Relaxed structures: NaYIn2I6

In NaYIn2I6, every I atom was replaced by Cl or Br. Each began in the structure of NaYIn2I6, and the atoms and the lattice relaxed within its symmetry.

NaYIn2I6 (R3), relaxed in PBEsol (GPAW):
{"group": "R3", "cell": {"a": 8.279, "c": 20.7}, "sites": [["I", "9b", 0.0296, 0.6331, 0.2614], ["I", "9b", 0.0664, 0.338, 0.0939], ["In", "3a", 0, 0, 0.2006], ["In", "3a", 0, 0, 0.7103], ["Na", "3a", 0, 0, 0.9984], ["Y", "3a", 0, 0, 0.5057]]}

NaYIn2Cl6 (R3), relaxed in PBEsol (GPAW):
{"group": "R3", "cell": {"a": 7.415, "c": 17.969}, "sites": [["Cl", "9b", 0.0012, 0.4231, 0.7583], ["Cl", "9b", 0.0296, 0.602, 0.2578], ["In", "3a", 0, 0, 0.2169], ["In", "3a", 0, 0, 0.7208], ["Na", "3a", 0, 0, 0.9952], ["Y", "3a", 0, 0, 0.4999]]}

NaYIn2Cl6 (R3), relaxed in HSE06 (VASP):
{"group": "R3", "cell": {"a": 7.531, "c": 18.604}, "sites": [["Cl", "9b", 0.0013, 0.4337, 0.2405], ["Cl", "9b", 0.1056, 0.7459, 0.0774], ["In", "3a", 0, 0, 0.2812], ["In", "3a", 0, 0, 0.7821], ["Na", "3a", 0, 0, 0.003], ["Y", "3a", 0, 0, 0.4991]]}

NaYIn2Br6 (R3), relaxed in PBEsol (GPAW):
{"group": "R3", "cell": {"a": 7.782, "c": 19.085}, "sites": [["Br", "9b", 0.0299, 0.615, 0.2594], ["Br", "9b", 0.0792, 0.3347, 0.0926], ["In", "3a", 0, 0, 0.2098], ["In", "3a", 0, 0, 0.7165], ["Na", "3a", 0, 0, 0.9963], ["Y", "3a", 0, 0, 0.5023]]}

NaYIn2Br6 (R3), relaxed in HSE06 (VASP):
{"group": "R3", "cell": {"a": 7.911, "c": 19.719}, "sites": [["Br", "9b", 0.0031, 0.4225, 0.2394], ["Br", "9b", 0.0927, 0.7329, 0.076], ["In", "3a", 0, 0, 0.2853], ["In", "3a", 0, 0, 0.7881], ["Na", "3a", 0, 0, 0.0021], ["Y", "3a", 0, 0, 0.4971]]}
